Relaxed structures: Ru3CuAl2

Films of Ru3CuAl2 with (10-10) faces were cut to different thicknesses. Each has the bulk's composition, and bare surfaces. Indices refer to the conventional cell of the ordered crystal (P-3m1). On the cubic axes of the simpler crystal in which Al and Cu aren't told apart, (10-10) is of the type {211}. The in-plane lattice was held at the bulk's, and all atoms relaxed.

The (10-10) surface of Ru3CuAl2 (P-3m1), 3.6 Å film, relaxed in r2SCAN:
6
Lattice="4.2016 0 0 0 5.1227 0 0 0 15.4187" pbc="T T F"
Al 0 3.944 6.36
Ru 0 1.388 6.698
Cu 2.101 0 7.709
Ru 2.101 2.561 7.709
Ru 0 3.734 8.721
Al 0 1.178 9.058

The (10-10) surface of Ru3CuAl2 (P-3m1), 3.6 Å film, relaxed in PBEsol:
6
Lattice="4.1894 0 0 0 5.1104 0 0 0 15.4187" pbc="T T F"
Al 0 3.959 6.344
Ru 0 1.407 6.718
Cu 2.095 0 7.709
Ru 2.095 2.555 7.709
Ru 0 3.704 8.701
Al 0 1.152 9.075

The (10-10) surface of Ru3CuAl2 (P-3m1), 7.3 Å film, relaxed in r2SCAN:
12
Lattice="4.2016 0 0 0 5.1227 0 0 0 19.0468" pbc="T T F"
Al 0 3.56 6.622
Ru 0 0.994 6.93
Cu 2.101 4.689 7.42
Ru 2.101 2.15 7.48
Ru 0 4.444 8.997
Al 0 1.862 9.214
Al 2.101 3.261 9.833
Ru 2.101 0.679 10.05
Cu 0 0.434 11.626
Ru 0 2.972 11.567
Ru 2.101 4.129 12.117
Al 2.101 1.563 12.425

The (10-10) surface of Ru3CuAl2 (P-3m1), 7.3 Å film, relaxed in PBEsol:
12
Lattice="4.1894 0 0 0 5.1104 0 0 0 19.0468" pbc="T T F"
Al 0 3.507 6.634
Ru 0 0.951 6.946
Cu 2.095 4.643 7.435
Ru 2.095 2.106 7.489
Ru 0 4.446 9.009
Al 0 1.865 9.216
Al 2.095 3.245 9.83
Ru 2.095 0.664 10.038
Cu 0 0.468 11.612
Ru 0 3.004 11.558
Ru 2.095 4.159 12.1
Al 2.095 1.603 12.413

The (10-10) surface of Ru3CuAl2 (P-3m1), 10.9 Å film, relaxed in r2SCAN:
18
Lattice="4.2016 0 0 0 5.1227 0 0 0 22.6749" pbc="T T F"
Al 0 3.301 6.576
Ru 0 0.746 6.854
Ru 2.101 1.867 7.383
Cu 2.101 4.394 7.404
Ru 0 4.408 8.948
Al 0 1.87 9.033
Ru 2.101 0.781 9.982
Al 2.101 3.391 10.166
Cu 0 0 11.337
Ru 0 2.561 11.337
Al 2.101 1.732 12.509
Ru 2.101 4.341 12.693
Al 0 3.252 13.642
Ru 0 0.715 13.727
Cu 2.101 0.728 15.271
Ru 2.101 3.256 15.292
Ru 0 4.377 15.821
Al 0 1.821 16.099

The (10-10) surface of Ru3CuAl2 (P-3m1), 10.9 Å film, relaxed in PBEsol:
18
Lattice="4.1894 0 0 0 5.1104 0 0 0 22.6749" pbc="T T F"
Al 0 3.25 6.572
Ru 0 0.694 6.875
Ru 2.095 1.813 7.39
Cu 2.095 4.336 7.435
Al 0 1.873 9.03
Ru 0 4.404 8.965
Ru 2.095 0.776 9.975
Al 2.095 3.385 10.173
Cu 0 0 11.337
Ru 0 2.555 11.337
Al 2.095 1.726 12.502
Ru 2.095 4.334 12.7
Al 0 3.238 13.645
Ru 0 0.706 13.71
Cu 2.095 0.775 15.24
Ru 2.095 3.297 15.285
Ru 0 4.417 15.8
Al 0 1.86 16.102

The (10-10) surface of Ru3CuAl2 (P-3m1), 14.5 Å film, relaxed in r2SCAN:
24
Lattice="4.2016 0 0 0 5.1227 0 0 0 26.303" pbc="T T F"
Al 0 3.364 6.6
Ru 0 0.812 6.888
Ru 2.101 1.944 7.428
Cu 2.101 4.473 7.405
Ru 0 4.426 8.965
Al 0 1.873 9.093
Ru 2.101 0.736 10
Al 2.101 3.323 10.046
Cu 0 0.067 11.389
Ru 0 2.643 11.399
Al 2.101 1.609 12.448
Ru 2.101 4.2 12.497
Ru 0 0.923 13.806
Al 0 3.513 13.855
Ru 2.101 2.48 14.904
Cu 2.101 5.055 14.914
Al 0 1.8 16.257
Ru 0 4.387 16.303
Al 2.101 3.25 17.21
Ru 2.101 0.697 17.338
Cu 0 0.65 18.898
Ru 0 3.178 18.875
Ru 2.101 4.311 19.415
Al 2.101 1.759 19.703

The (10-10) surface of Ru3CuAl2 (P-3m1), 14.5 Å film, relaxed in PBEsol:
24
Lattice="4.1894 0 0 0 5.1104 0 0 0 26.303" pbc="T T F"
Al 0 3.301 6.616
Ru 0 0.749 6.92
Ru 2.095 1.88 7.444
Cu 2.095 4.405 7.441
Ru 0 4.418 8.993
Al 0 1.867 9.103
Ru 2.095 0.717 9.998
Al 2.095 3.302 10.048
Cu 0 0.073 11.402
Ru 0 2.642 11.41
Al 2.095 1.584 12.443
Ru 2.095 4.171 12.493
Ru 0 0.94 13.81
Al 0 3.526 13.86
Ru 2.095 2.468 14.893
Cu 2.095 5.037 14.901
Al 0 1.809 16.255
Ru 0 4.393 16.305
Al 2.095 3.243 17.2
Ru 2.095 0.693 17.31
Cu 0 0.705 18.862
Ru 0 3.23 18.859
Ru 2.095 4.362 19.383
Al 2.095 1.81 19.687
